Relaxed structures: Co2FeAl

In Co2FeAl, one Co atom in 16 was replaced by Pd or Sb. All runs used one cell of 32 atoms, in which the atoms and the lattice relaxed.

Pd substituting for Co in Co2FeAl (Fm-3m), 1 in 16, spin-polarized, relaxed in PBEsol:
{"group": "F-43m", "cell": {"a": 11.32}, "sites": [["Al", "16e", 0.124, 0.124, 0.376], ["Al", "16e", 0.1275, 0.1275, 0.8725], ["Co", "4b", 0, 0, 0.5], ["Co", "4c", 0.25, 0.25, 0.25], ["Co", "4d", 0.25, 0.25, 0.75], ["Co", "24f", 0, 0, 0.2498], ["Co", "24g", 0.0004, 0.25, 0.25], ["Fe", "16e", 0.1249, 0.1249, 0.6249], ["Fe", "16e", 0.1293, 0.1293, 0.1293], ["Pd", "4a", 0, 0, 0]]}

Pd substituting for Co in Co2FeAl (Fm-3m), 1 in 16, spin-polarized, relaxed in HSE06:
{"group": "F-43m", "cell": {"a": 11.454}, "sites": [["Al", "16e", 0.1236, 0.1236, 0.3764], ["Al", "16e", 0.1276, 0.1276, 0.8724], ["Co", "4b", 0, 0, 0.5], ["Co", "4c", 0.25, 0.25, 0.25], ["Co", "4d", 0.25, 0.25, 0.75], ["Co", "24f", 0, 0, 0.2493], ["Co", "24g", 0.0003, 0.25, 0.25], ["Fe", "16e", 0.1249, 0.1249, 0.6249], ["Fe", "16e", 0.13, 0.13, 0.13], ["Pd", "4a", 0, 0, 0]]}

Sb substituting for Co in Co2FeAl (Fm-3m), 1 in 16, spin-polarized, relaxed in PBEsol:
{"group": "F-43m", "cell": {"a": 11.395}, "sites": [["Al", "16e", 0.1245, 0.1245, 0.3755], ["Al", "16e", 0.1341, 0.1341, 0.8659], ["Co", "4b", 0, 0, 0.5], ["Co", "4c", 0.25, 0.25, 0.25], ["Co", "4d", 0.25, 0.25, 0.75], ["Co", "24f", 0, 0, 0.2485], ["Co", "24g", 0.0004, 0.25, 0.25], ["Fe", "16e", 0.1235, 0.1235, 0.6235], ["Fe", "16e", 0.13, 0.13, 0.13], ["Sb", "4a", 0, 0, 0]]}
